Trigonal FeAg2Cu3Sn6 from first principles

This crystal was modelled from CoAu2Cu3Sn6 (P3m1; itself made from SnCu by substitution) by replacing Au by Ag, then replacing Co by Fe.

Method
Structure relaxed by r2SCAN in the program VASP. Also run on that structure: MVS (VASP). Relaxed separately: PBEsol (GPAW) and the machine-learned potential PET-OMat-S.

Computing times, on virtual CPUs of a shared Intel Xeon server
Method | k-points | One run
r2SCAN (VASP) | 8×8×2 | not given
PBEsol (GPAW) | 8×8×2 | 4.7 min on 8 CPUs
rSCAN (GPAW) | 8×8×2 | 16 min on 8 CPUs
MVS (VASP) | 8×8×2 | not given
PET-OMat-S | n/a | under 1 s on 1 CPU
One run is the wall time to compute the 12-atom cell from scratch, at fixed geometry with those k-points, plus any analysis of its bands, orbitals and charges, which differs between methods.

r2SCAN tends to overstate a metal's moments. Optical values are for the mean permittivity over polarisations, from direct transitions, broadened by 0.1 eV or more, and lack excitons, local fields and phonons. They have a k-mesh of their own (12×12×4), which can leave them a few per cent off. Free electrons have Gaussian fillings of 0.2 eV here, and an assumed damping of 0.1 eV. In tests on known metals, the reflectance of orange or red light was typically 5 points off, but up to 30 in coloured ones such as copper and gold. In tests on known crystals, the index and extinction at 193 nm were typically 0.1 off, and at times 0.6. MVS is the meta-GGA “made very simple”, a forerunner of SCAN. The spins were started parallel, and another order may lie lower.

Properties
Property | r2SCAN | PBEsol | PET-OMat-S | MVS
Formation energy (eV/atom) | 0.085 | −0.002 | 0.040 | n/a
Spin moment per atom (μB) | 0.21 | 0.15 | n/a | 0.21
Volume per atom (Å³) | 20.18 | 19.40 | 20.77 | n/a
Reflectance at 589 nm (%) | 73.8 | 73.8 | n/a | n/a
Refractive index at 589 nm | 2.35 | 2.32 | n/a | n/a
Extinction coefficient at 193 nm | 1.94 | 1.99 | n/a | n/a

It has no band gap in r2SCAN.

Stability
At 0 K, PET-OMat-S finds no imaginary vibration in a supercell of 48 atoms. In r2SCAN it is unstable against its elements.

Structure
The crystal is trigonal (P3m1). Its primitive cell in extended XYZ format, in Å:
12
Lattice="4.1966 0 0 -2.0983 3.6344 0 0 0 15.8778" pbc="T T T"
Fe 0 0 15.736
Cu 0 0 5.301
Cu 0 0 10.717
Cu 0 0 13.223
Sn 0 2.423 1.017
Sn 2.098 1.211 4.157
Sn 0 2.423 6.46
Sn 2.098 1.211 9.55
Sn 0 2.423 11.934
Sn 2.098 1.211 14.508
Ag 0 0 2.587
Ag 0 0 8.015